Computed properties of SrSnS2 (Pmc21)

SrSnS2 was built from PbSnS2 (Amm2; itself made from PbS by substitution) by replacing Pb by Sr, then relaxing it anew from a structure of space group Pmc21.

Quantum ESPRESSO relaxed the cell in PBEsol, with PseudoDojo 0.4.1 norm-conserving PBEsol pseudopotentials, cutoffs of 70 Ry for the orbitals and 280 Ry for the density, and Gaussian smearing of 0.02 eV. That geometry also served for the hybrid HSE06 (our DFT code). A copy was also relaxed with the machine-learned potential PET-OMAD-S.

Computing times, on virtual CPUs of a shared AMD EPYC server
Method | k-points | One run
PBEsol (Quantum ESPRESSO) | 6×5×2 | 2.6 min on 2 CPUs
mBEEF (VASP) | 6×5×2 | not given
HSE06 (our DFT code) | 5×4×2 | not given
PET-OMAD-S | n/a | under 1 s on 1 CPU
One run is the wall time to compute the 8-atom cell from scratch, at fixed geometry with those k-points, plus any analysis of its bands, orbitals and charges, which differs between methods. Semilocal runs correct the energies, forces and stresses of HSE06 (our DFT code) for a coarse k-mesh, and a single run's time leaves them out.

An atom moved by 0.8 Å as the cell relaxed, so its bonds may not be those that it was built with. The formation energy's elemental references include the S8 molecule. The HSE06 k-mesh is coarse, which can put its gap about 0.1 eV off.

The crystal is orthorhombic, Pmc21 (No. 26), with a = 4.142 Å, b = 4.177 Å, c = 11.865 Å. Its sites are S 2a (0, 0.061, 0.8715), 2b (1/2, 0.481, 0.1408); Sn 2b (1/2, 0.500, 0.3650); Sr 2a (0, 0.020, 0.6226).

Property | PBEsol | HSE06 | PET-OMAD-S
Band gap (eV) | 0.09 | 0.40 | n/a
Formation energy (eV/atom) | −1.350 | n/a | −1.347
Volume per atom (Å³) | 25.65 | n/a | 25.59
Bulk modulus (GPa) | n/a | n/a | 44

The PBEsol gap is so narrow that the bands may be crossed or inverted. mBEEF in the program VASP disagrees on the volume per atom, giving 27.49 Å³. The hybrid M05 in the program VASP has no result, as it failed a test of convergence.

At 0 K, PBEsol finds no imaginary vibration at the zone centre.